Relaxed structures: Fe6PdPt3Ni4

In Fe6PdPt3Ni4, every Fe atom was replaced by Mn or Co. Each began in the structure of Fe6PdPt3Ni4, and the atoms and the lattice relaxed within its symmetry.

Fe6PdPt3Ni4 (P1), spin-polarized, relaxed in r2SCAN:
14
Lattice="4.2219 1.7783 -0.0064 -4.2244 5.3406 0.0046 -0.8722 -3.5606 5.9072" pbc="T T T"
Fe 0.011 0.005 0.006
Fe 1.649 1.777 0.904
Fe -2.586 3.562 0.918
Pt -0.879 1.782 1.668
Pd -0.878 5.337 1.672
Ni 0.866 0.005 2.523
Ni 0.874 3.553 2.519
Ni -1.753 0.002 3.382
Ni -1.756 3.556 3.379
Pt 0.01 -1.781 4.229
Pt -0.001 1.779 4.244
Fe 1.714 -0.001 4.985
Fe -2.519 1.779 5.004
Fe -0.872 -0.006 5.904

Mn6PdPt3Ni4 (P1), spin-polarized, not the ground state, relaxed in PBEsol:
14
Lattice="4.2888 1.9355 0.0918 -4.2878 5.8041 -0.0911 -0.7524 -3.8694 5.529" pbc="T T T"
Mn 0.014 0.011 0.005
Mn -2.631 3.867 0.943
Mn 1.671 1.938 0.994
Pt -0.958 1.934 1.538
Pd -0.965 5.805 1.524
Ni 0.804 0.021 2.329
Ni 0.803 3.85 2.32
Ni -1.568 -0.006 3.197
Ni -1.548 3.875 3.211
Pt 0.217 -1.932 3.978
Pt 0.201 1.933 4.03
Mn -2.418 1.936 4.505
Mn 1.875 0 4.613
Mn -0.757 -0.01 5.523

Co6PdPt3Ni4 (P1), spin-polarized, relaxed in PBEsol:
14
Lattice="4.0462 1.7937 0.0117 -4.0458 5.3803 -0.0117 -0.8128 -3.5871 5.71" pbc="T T T"
Co 0.009 0.001 0.007
Co 0.001 3.586 0.003
Co 1.626 1.796 0.795
Co -2.415 3.585 0.788
Pt -0.807 1.792 1.586
Pd -0.806 5.382 1.59
Ni 0.843 0.003 2.433
Ni 0.843 3.584 2.433
Ni -1.659 0.001 3.279
Ni -1.663 3.585 3.275
Pt -0.007 -1.794 4.118
Pt -0.01 1.794 4.129
Co 1.609 -0.001 4.914
Co -2.441 1.796 4.908
